Relaxed structures: Ag15InSn4

One point defect at a time was put into Ag15InSn4: In-on-Ag antisite (site 3 of 6); Sn vacancy (site 1 of 2); In interstitial. The perfect cell has 40 atoms. Its lattice was held, and the atoms relaxed.

A neutral In-on-Ag antisite (site 3 of 6) in Ag15InSn4 (P4/mmm), 40-atom cell, relaxed in r2SCAN:
{"group": "I4mm", "cell": {"a": 5.922, "c": 42.858}, "sites": [["Ag", "2a", 0, 0, 0.2007], ["Ag", "2a", 0, 0, 0.3003], ["Ag", "2a", 0, 0, 0.4001], ["Ag", "2a", 0, 0, 0.4985], ["Ag", "2a", 0, 0, 0.5997], ["Ag", "2a", 0, 0, 0.7019], ["Ag", "2a", 0, 0, 0.8003], ["Ag", "2a", 0, 0, 0.8998], ["Ag", "2a", 0, 0, 0.9991], ["Ag", "8c", 0.2464, 0.2464, 0.6514], ["Ag", "8c", 0.2471, 0.2471, 0.548], ["Ag", "8c", 0.2494, 0.2494, 0.2506], ["Ag", "8c", 0.2495, 0.2495, 0.9499], ["Ag", "8c", 0.2499, 0.2499, 0.3502], ["In", "2a", 0, 0, 0.0998], ["In", "4b", 0, 0.5, 0.4989], ["Sn", "4b", 0, 0.5, 0.0998], ["Sn", "4b", 0, 0.5, 0.2011], ["Sn", "4b", 0, 0.5, 0.3001], ["Sn", "4b", 0, 0.5, 0.4]]}

A neutral In-on-Ag antisite (site 3 of 6) in Ag15InSn4 (P4/mmm), 40-atom cell, relaxed in PBEsol:
{"group": "I4mm", "cell": {"a": 5.851, "c": 42.336}, "sites": [["Ag", "2a", 0, 0, 0.2006], ["Ag", "2a", 0, 0, 0.3004], ["Ag", "2a", 0, 0, 0.4002], ["Ag", "2a", 0, 0, 0.4983], ["Ag", "2a", 0, 0, 0.5997], ["Ag", "2a", 0, 0, 0.7018], ["Ag", "2a", 0, 0, 0.8003], ["Ag", "2a", 0, 0, 0.8999], ["Ag", "2a", 0, 0, 0.9991], ["Ag", "8c", 0.2467, 0.2467, 0.6513], ["Ag", "8c", 0.2472, 0.2472, 0.5481], ["Ag", "8c", 0.2494, 0.2494, 0.2506], ["Ag", "8c", 0.2494, 0.2494, 0.9498], ["Ag", "8c", 0.2499, 0.2499, 0.3502], ["In", "2a", 0, 0, 0.0997], ["In", "4b", 0, 0.5, 0.4989], ["Sn", "4b", 0, 0.5, 0.0998], ["Sn", "4b", 0, 0.5, 0.201], ["Sn", "4b", 0, 0.5, 0.3002], ["Sn", "4b", 0, 0.5, 0.4]]}

A neutral Sn vacancy (site 1 of 2) in Ag15InSn4 (P4/mmm), 40-atom cell, relaxed in r2SCAN:
{"group": "I4mm", "cell": {"a": 5.922, "c": 42.858}, "sites": [["Ag", "4b", 0, 0.5, 0.0014], ["Ag", "4b", 0, 0.5, 0.0997], ["Ag", "4b", 0, 0.5, 0.1985], ["Ag", "4b", 0, 0.5, 0.2994], ["Ag", "4b", 0, 0.5, 0.4011], ["Ag", "8c", 0.2467, 0.2467, 0.0514], ["Ag", "8c", 0.2474, 0.2474, 0.1478], ["Ag", "8c", 0.2476, 0.2476, 0.9518], ["Ag", "8c", 0.2483, 0.2483, 0.2487], ["Ag", "8c", 0.2492, 0.2492, 0.3504], ["In", "2a", 0, 0, 0.0029], ["In", "2a", 0, 0, 0.5006], ["Sn", "2a", 0, 0, 0.1966], ["Sn", "2a", 0, 0, 0.2998], ["Sn", "2a", 0, 0, 0.4022], ["Sn", "2a", 0, 0, 0.5996], ["Sn", "2a", 0, 0, 0.6998], ["Sn", "2a", 0, 0, 0.7989], ["Sn", "2a", 0, 0, 0.8998]]}

A neutral Sn vacancy (site 1 of 2) in Ag15InSn4 (P4/mmm), 40-atom cell, relaxed in PBEsol:
{"group": "I4mm", "cell": {"a": 5.851, "c": 42.336}, "sites": [["Ag", "4b", 0, 0.5, 0.0014], ["Ag", "4b", 0, 0.5, 0.0998], ["Ag", "4b", 0, 0.5, 0.1984], ["Ag", "4b", 0, 0.5, 0.2994], ["Ag", "4b", 0, 0.5, 0.4011], ["Ag", "8c", 0.2465, 0.2465, 0.0515], ["Ag", "8c", 0.2468, 0.2468, 0.1478], ["Ag", "8c", 0.2484, 0.2484, 0.9517], ["Ag", "8c", 0.2489, 0.2489, 0.2486], ["Ag", "8c", 0.2494, 0.2494, 0.3504], ["In", "2a", 0, 0, 0.0025], ["In", "2a", 0, 0, 0.5011], ["Sn", "2a", 0, 0, 0.1973], ["Sn", "2a", 0, 0, 0.2996], ["Sn", "2a", 0, 0, 0.4017], ["Sn", "2a", 0, 0, 0.5996], ["Sn", "2a", 0, 0, 0.699], ["Sn", "2a", 0, 0, 0.7991], ["Sn", "2a", 0, 0, 0.9002]]}

A neutral In interstitial in Ag15InSn4 (P4/mmm), 40-atom cell, relaxed in r2SCAN (doubtful: the cell, or its vacuum, may be too small for this result):
41
Lattice="-4.1877 4.1877 0 -4.1877 -4.1877 0 4.1877 0 21.4291" pbc="T T T"
Ag -6.221 -0.767 1.543
Ag -2.155 -0.767 1.543
In -4.188 -3.428 2.014
Ag -4.188 1.455 1.954
Ag -4.188 -1.103 3.178
Sn -1.818 -1.375 4.432
Sn -2.369 2.812 4.432
Ag 0 0.767 4.795
Ag -4.188 0.801 4.92
Ag -4.188 -1.449 6.67
Ag -6.314 0.569 6.697
Ag -2.061 0.569 6.697
Ag -4.188 2.735 6.811
Ag -4.188 0.449 8.733
Sn -2.12 -1.669 8.759
Ag 0 0.459 8.788
Sn -2.068 2.518 8.759
Ag -2.083 -3.934 10.804
Ag -4.188 -1.833 10.827
Ag 0 -1.833 10.8
Ag -2.105 0.253 10.804
Sn -2.094 -2.019 12.866
Ag -4.188 0.075 12.876
Ag 0 0.076 12.866
Sn -2.094 2.169 12.866
Ag 0 -2.206 14.929
Ag -2.096 -0.115 14.934
Ag 2.096 -0.115 14.934
Ag 0 1.971 14.945
Sn -2.087 -2.387 16.986
Ag -4.188 -0.293 16.995
Ag 0 -0.308 16.99
Sn -2.1 1.801 16.986
Ag -2.098 -0.469 19.045
Ag 2.098 -0.469 19.045
Ag 0 1.617 19.017
Ag 0 -2.563 19.08
Ag 0 -0.535 21.046
Ag 0 3.528 21.033
In -2.094 1.46 21.082
In 2.094 1.46 21.082

A neutral In interstitial in Ag15InSn4 (P4/mmm), 40-atom cell, relaxed in PBEsol (doubtful: the cell, or its vacuum, may be too small for this result):
41
Lattice="-4.1375 4.1375 0 -4.1375 -4.1375 0 4.1375 0 21.1679" pbc="T T T"
Ag -6.151 -0.744 1.519
Ag -2.124 -0.744 1.519
Ag -4.137 1.459 1.942
In -4.137 -3.358 1.977
Ag -4.137 -1.067 3.139
Sn -1.787 -1.387 4.359
Sn -2.351 2.751 4.359
Ag 0 0.754 4.727
Ag -4.137 0.77 4.894
Ag -4.137 -1.454 6.599
Ag -6.246 0.547 6.624
Ag -2.029 0.547 6.624
Ag -4.137 2.696 6.731
Ag -4.138 0.435 8.626
Sn -2.093 -1.657 8.655
Ag 0 0.446 8.687
Sn -2.044 2.481 8.655
Ag -2.058 -3.89 10.674
Ag -4.138 -1.812 10.696
Ag 0 -1.817 10.67
Ag -2.08 0.247 10.674
Sn -2.069 -1.997 12.712
Ag -4.137 0.074 12.72
Ag 0 0.074 12.71
Sn -2.068 2.141 12.712
Ag 0 -2.179 14.748
Ag -2.071 -0.113 14.752
Ag 2.071 -0.113 14.752
Ag 0 1.949 14.763
Sn -2.061 -2.355 16.778
Ag -4.137 -0.286 16.788
Ag 0 -0.301 16.783
Sn -2.076 1.782 16.778
Ag 0 -2.523 18.84
Ag -2.069 -0.457 18.81
Ag 2.069 -0.457 18.81
Ag 0 1.609 18.777
Ag 0 -0.531 20.795
In -2.057 1.454 20.819
In 2.057 1.454 20.819
Ag 0 3.505 20.772
